Relaxed structures: In5GaSb6

In In5GaSb6, every Sb atom was replaced by N, P or As. Each began in the structure of In5GaSb6, and the atoms and the lattice relaxed within its symmetry.

In5GaSb6 (C222), relaxed in r2SCAN+D3(BJ):
{"group": "C222", "cell": {"a": 6.451, "b": 19.336, "c": 6.452}, "sites": [["Ga", "2b", 0, 0.5, 0], ["In", "2d", 0, 0, 0.5], ["In", "4g", 0, 0.166, 0], ["In", "4h", 0, 0.3365, 0.5], ["Sb", "4k", 0.25, 0.25, 0.7449], ["Sb", "8l", 0.2406, 0.4206, 0.2384]]}

In5GaN6 (C222), relaxed in PBEsol:
{"group": "C222", "cell": {"a": 4.903, "b": 14.7, "c": 4.906}, "sites": [["Ga", "2b", 0, 0.5, 0], ["In", "2d", 0, 0, 0.5], ["In", "4g", 0, 0.1641, 0], ["In", "4h", 0, 0.3374, 0.5], ["N", "4k", 0.25, 0.25, 0.7458], ["N", "8l", 0.2341, 0.4233, 0.2327]]}

In5GaN6 (C222), relaxed in r2SCAN+D3(BJ):
{"group": "C222", "cell": {"a": 4.901, "b": 14.679, "c": 4.9}, "sites": [["Ga", "2b", 0, 0.5, 0], ["In", "2d", 0, 0, 0.5], ["In", "4g", 0, 0.164, 0], ["In", "4h", 0, 0.3375, 0.5], ["N", "4k", 0.25, 0.25, 0.7457], ["N", "8l", 0.2339, 0.4235, 0.2323]]}

In5GaP6 (C222), relaxed in PBEsol:
{"group": "C222", "cell": {"a": 5.805, "b": 17.404, "c": 5.805}, "sites": [["Ga", "2b", 0, 0.5, 0], ["In", "2d", 0, 0, 0.5], ["In", "4g", 0, 0.1655, 0], ["In", "4h", 0, 0.3366, 0.5], ["P", "4k", 0.25, 0.25, 0.7454], ["P", "8l", 0.2387, 0.4214, 0.2368]]}

In5GaP6 (C222), relaxed in r2SCAN+D3(BJ):
{"group": "C222", "cell": {"a": 5.804, "b": 17.405, "c": 5.805}, "sites": [["Ga", "2b", 0, 0.5, 0], ["In", "2d", 0, 0, 0.5], ["In", "4g", 0, 0.1654, 0], ["In", "4h", 0, 0.3367, 0.5], ["P", "4k", 0.25, 0.25, 0.7453], ["P", "8l", 0.2384, 0.4215, 0.2365]]}

In5GaAs6 (C222), relaxed in PBEsol:
{"group": "C222", "cell": {"a": 6.014, "b": 18.041, "c": 6.02}, "sites": [["As", "4k", 0.25, 0.25, 0.7451], ["As", "8l", 0.2395, 0.421, 0.2374], ["Ga", "2b", 0, 0.5, 0], ["In", "2d", 0, 0, 0.5], ["In", "4g", 0, 0.1658, 0], ["In", "4h", 0, 0.3366, 0.5]]}

In5GaAs6 (C222), relaxed in r2SCAN+D3(BJ):
{"group": "C222", "cell": {"a": 6.006, "b": 18.004, "c": 6.007}, "sites": [["As", "4k", 0.25, 0.25, 0.7451], ["As", "8l", 0.2392, 0.4212, 0.2371], ["Ga", "2b", 0, 0.5, 0], ["In", "2d", 0, 0, 0.5], ["In", "4g", 0, 0.1657, 0], ["In", "4h", 0, 0.3366, 0.5]]}

In5GaAs6 (C222), held on the lattice of In5GaSb6, relaxed in r2SCAN:
{"group": "C222", "cell": {"a": 6.485, "b": 19.443, "c": 6.488}, "sites": [["As", "4k", 0.25, 0.25, 0.7469], ["As", "8l", 0.2399, 0.4204, 0.2397], ["Ga", "2b", 0, 0.5, 0], ["In", "2d", 0, 0, 0.5], ["In", "4g", 0, 0.1652, 0], ["In", "4h", 0, 0.3355, 0.5]]}

In5GaAs6 (C222), held on the lattice of In5GaSb6, relaxed in PBEsol:
{"group": "C222", "cell": {"a": 6.451, "b": 19.34, "c": 6.457}, "sites": [["As", "4k", 0.25, 0.25, 0.747], ["As", "8l", 0.24, 0.4204, 0.2398], ["Ga", "2b", 0, 0.5, 0], ["In", "2d", 0, 0, 0.5], ["In", "4g", 0, 0.1652, 0], ["In", "4h", 0, 0.3354, 0.5]]}

In5GaAs6 (C222), held on the lattice of In5GaSb6, relaxed in r2SCAN+D3(BJ):
{"group": "C222", "cell": {"a": 6.452, "b": 19.334, "c": 6.453}, "sites": [["As", "4k", 0.25, 0.25, 0.7468], ["As", "8l", 0.2398, 0.4205, 0.2395], ["Ga", "2b", 0, 0.5, 0], ["In", "2d", 0, 0, 0.5], ["In", "4g", 0, 0.1652, 0], ["In", "4h", 0, 0.3355, 0.5]]}
